Relaxed structures: PbSO3

Films of PbSO3 with (010) faces were cut to different thicknesses. Each has the bulk's composition, and bare surfaces. The in-plane lattice was held at the bulk's, and all atoms relaxed.

The (010) surface of PbSO3 (P21/m), 5.3 Å film, relaxed in r2SCAN (VASP):
10
Lattice="6.3526 -0.0031 0 -1.2362 4.333 0 0 0 18.0809" pbc="T T F"
O 2.991 3.765 6.66
S 3.972 4.022 7.734
Pb 0.909 2.785 7.865
O 5.165 1.202 8.07
O 1.854 0.876 9.033
O 3.262 3.454 9.047
O -0.048 3.128 10.011
Pb 4.208 1.545 10.215
S 1.144 0.308 10.346
O 2.126 0.565 11.421

The (010) surface of PbSO3 (P21/m), 10.6 Å film, relaxed in r2SCAN (VASP):
20
Lattice="6.3526 -0.0031 0 -1.2362 4.333 0 0 0 23.3994" pbc="T T F"
O 2.785 3.864 6.547
S 3.8 4.062 7.618
Pb 0.811 2.878 7.807
O 5.055 1.222 7.981
O 3.077 3.452 8.903
O 1.673 0.885 8.999
O -0.176 3.178 10.087
Pb 4.068 1.576 10.208
S 0.885 0.368 10.252
O 1.749 0.766 11.423
O 3.368 3.564 11.977
S 4.231 3.962 13.147
Pb 1.048 2.754 13.191
O 5.293 1.152 13.312
O 3.444 3.445 14.4
O 2.039 0.878 14.497
O 0.061 3.108 15.418
Pb 4.306 1.452 15.592
S 1.316 0.267 15.781
O 2.332 0.466 16.852
